Relaxed structures: SiGe

The crystal structure of SiGe was changed from P3m1 to NiAs type or wurtzite. The composition was held, and the atoms and the lattice relaxed within each structure's symmetry.

SiGe (P3m1), relaxed in PBEsol (Quantum ESPRESSO):
{"group": "P3m1", "cell": {"a": 3.911, "c": 12.82}, "sites": [["Ge", "1a", 0, 0, 0.5901], ["Ge", "1b", "1/3", "2/3", 0.3417], ["Ge", "1c", "2/3", "1/3", 0.657], ["Ge", "1c", "2/3", "1/3", 0.849], ["Si", "1a", 0, 0, 0.0942], ["Si", "1a", 0, 0, 0.404], ["Si", "1a", 0, 0, 0.9112], ["Si", "1b", "1/3", "2/3", 0.1528]]}
